Relaxed structures: AlVC2

In AlVC2, every V atom was replaced by Nb or Ta. Each began in the structure of AlVC2, and the atoms and the lattice relaxed within its symmetry.

AlNbC2 (P3m1), held on the lattice of AlVC2, relaxed in PBEsol (GPAW):
{"group": "P3m1", "cell": {"a": 3.35, "c": 12.939}, "sites": [["Al", "1a", 0, 0, 0.3699], ["Al", "1a", 0, 0, 0.6685], ["Al", "1b", "1/3", "2/3", 0.5115], ["C", "1a", 0, 0, 0.1546], ["C", "1a", 0, 0, 0.5155], ["C", "1b", "1/3", "2/3", 0.3263], ["C", "1b", "1/3", "2/3", 0.8781], ["C", "1c", "2/3", "1/3", 0.0183], ["C", "1c", "2/3", "1/3", 0.6959], ["Nb", "1b", "1/3", "2/3", 0.0439], ["Nb", "1c", "2/3", "1/3", 0.2146], ["Nb", "1c", "2/3", "1/3", 0.8491]]}
